Relaxed structures: La3Cu3Sb4

Biaxial strain was applied to La3Cu3Sb4 in the (110) plane. Positive strain is tensile. The atoms and the rest of the lattice relaxed, so that the only stress is the imposed one.

La3Cu3Sb4 (I-43d), relaxed in r2SCAN (VASP):
{"group": "I-43d", "cell": {"a": 9.887}, "sites": [["Cu", "12b", 0, 0.25, 0.875], ["La", "12a", 0, 0.25, 0.375], ["Sb", "16c", 0.0779, 0.0779, 0.0779]]}

La3Cu3Sb4 (I-43d), relaxed in vdW-DF2 (VASP):
{"group": "I-43d", "cell": {"a": 10.253}, "sites": [["Cu", "12a", 0, 0.25, 0.375], ["La", "12b", 0, 0.25, 0.875], ["Sb", "16c", 0.0786, 0.4214, 0.5786]]}

La3Cu3Sb4 (I-43d), -1.5% biaxial strain in the (110) plane, relaxed in r2SCAN (VASP):
{"group": "Fdd2", "cell": {"a": 13.775, "b": 14.11, "c": 9.74}, "sites": [["Cu", "8a", 0, 0, 0.8757], ["Cu", "16b", 0.0622, 0.3127, 0.7506], ["La", "8a", 0, 0, 0.3741], ["La", "16b", 0.0625, 0.1875, 0.999], ["Sb", "16b", 0.0461, 0.1247, 0.6714], ["Sb", "16b", 0.1249, 0.4528, 0.5791]]}

La3Cu3Sb4 (I-43d), -1.5% biaxial strain in the (110) plane, relaxed in PBEsol (VASP):
{"group": "Fdd2", "cell": {"a": 13.578, "b": 13.905, "c": 9.601}, "sites": [["Cu", "8a", 0, 0, 0.8752], ["Cu", "16b", 0.0623, 0.3126, 0.7506], ["La", "8a", 0, 0, 0.3743], ["La", "16b", 0.0624, 0.1873, 0.9991], ["Sb", "16b", 0.0441, 0.125, 0.6693], ["Sb", "16b", 0.1249, 0.455, 0.5812]]}

La3Cu3Sb4 (I-43d), -0.75% biaxial strain in the (110) plane, relaxed in r2SCAN (VASP):
{"group": "Fdd2", "cell": {"a": 13.88, "b": 14.045, "c": 9.814}, "sites": [["Cu", "8a", 0, 0, 0.8754], ["Cu", "16b", 0.0623, 0.3126, 0.7503], ["La", "8a", 0, 0, 0.3745], ["La", "16b", 0.0625, 0.1875, 0.9995], ["Sb", "16b", 0.0466, 0.1249, 0.6718], ["Sb", "16b", 0.125, 0.4529, 0.5785]]}

La3Cu3Sb4 (I-43d), -0.75% biaxial strain in the (110) plane, relaxed in PBEsol (VASP):
{"group": "Fdd2", "cell": {"a": 13.681, "b": 13.842, "c": 9.674}, "sites": [["Cu", "8a", 0, 0, 0.3752], ["Cu", "16b", 0.0624, 0.3125, 0.2503], ["La", "8a", 0, 0, 0.8746], ["La", "16b", 0.0625, 0.1874, 0.4996], ["Sb", "16b", 0.0445, 0.125, 0.1696], ["Sb", "16b", 0.1249, 0.4551, 0.0807]]}

La3Cu3Sb4 (I-43d), +0.75% biaxial strain in the (110) plane, relaxed in r2SCAN (VASP):
{"group": "Fdd2", "cell": {"a": 13.922, "b": 14.089, "c": 9.963}, "sites": [["Cu", "8a", 0, 0, 0.8756], ["Cu", "16b", 0.0625, 0.3127, 0.7503], ["La", "8a", 0, 0, 0.3743], ["La", "16b", 0.0625, 0.1876, 0.9995], ["Sb", "16b", 0.0471, 0.125, 0.6728], ["Sb", "16b", 0.1248, 0.2024, 0.3275]]}

La3Cu3Sb4 (I-43d), +0.75% biaxial strain in the (110) plane, relaxed in PBEsol (VASP):
{"group": "Fdd2", "cell": {"a": 13.723, "b": 13.888, "c": 9.82}, "sites": [["Cu", "8a", 0, 0, 0.8752], ["Cu", "16b", 0.0625, 0.3127, 0.7503], ["La", "8a", 0, 0, 0.3745], ["La", "16b", 0.0624, 0.1875, 0.9996], ["Sb", "16b", 0.0449, 0.1251, 0.6705], ["Sb", "16b", 0.125, 0.2046, 0.3298]]}

La3Cu3Sb4 (I-43d), +1.5% biaxial strain in the (110) plane, relaxed in r2SCAN (VASP):
{"group": "Fdd2", "cell": {"a": 13.863, "b": 14.194, "c": 10.037}, "sites": [["Cu", "8a", 0, 0, 0.8737], ["Cu", "16b", 0.0626, 0.187, 0.4995], ["La", "8a", 0, 0, 0.3765], ["La", "16b", 0.0625, 0.3123, 0.2511], ["Sb", "16b", 0.0471, 0.3749, 0.5766], ["Sb", "16b", 0.1247, 0.2981, 0.9228]]}

La3Cu3Sb4 (I-43d), +1.5% biaxial strain in the (110) plane, relaxed in PBEsol (VASP):
{"group": "Fdd2", "cell": {"a": 13.675, "b": 13.991, "c": 9.893}, "sites": [["Cu", "8a", 0, 0, 0.8744], ["Cu", "16b", 0.0626, 0.1871, 0.4994], ["La", "8a", 0, 0, 0.3761], ["La", "16b", 0.0623, 0.3124, 0.2508], ["Sb", "16b", 0.0449, 0.3749, 0.5789], ["Sb", "16b", 0.1249, 0.2958, 0.9206]]}

La3Cu3Sb4 (I-43d), +1.5% biaxial strain in the (110) plane, relaxed in vdW-DF2 (VASP):
{"group": "Fdd2", "cell": {"a": 14.362, "b": 14.719, "c": 10.408}, "sites": [["Cu", "8a", 0, 0, 0.8739], ["Cu", "16b", 0.0623, 0.1871, 0.4994], ["La", "8a", 0, 0, 0.3762], ["La", "16b", 0.0625, 0.3124, 0.2511], ["Sb", "16b", 0.0463, 0.3749, 0.5775], ["Sb", "16b", 0.1247, 0.2976, 0.922]]}

La3Cu3Sb4 (I-43d), +1.5% biaxial strain in the (110) plane, other dimensions held, relaxed in r2SCAN (VASP):
{"group": "Fdd2", "cell": {"a": 13.985, "b": 14.194, "c": 10.037}, "sites": [["Cu", "8a", 0, 0, 0.8743], ["Cu", "16b", 0.0625, 0.1872, 0.4996], ["La", "8a", 0, 0, 0.3759], ["La", "16b", 0.0624, 0.3124, 0.2506], ["Sb", "16b", 0.0476, 0.375, 0.5766], ["Sb", "16b", 0.1248, 0.2983, 0.9231]]}

La3Cu3Sb4 (I-43d), +1.5% biaxial strain in the (110) plane, other dimensions held, relaxed in PBEsol (VASP):
{"group": "Fdd2", "cell": {"a": 13.784, "b": 13.991, "c": 9.893}, "sites": [["Cu", "8a", 0, 0, 0.8746], ["Cu", "16b", 0.0625, 0.1873, 0.4996], ["La", "8a", 0, 0, 0.3757], ["La", "16b", 0.0624, 0.3125, 0.2505], ["Sb", "16b", 0.0453, 0.3749, 0.5789], ["Sb", "16b", 0.1249, 0.2959, 0.9208]]}
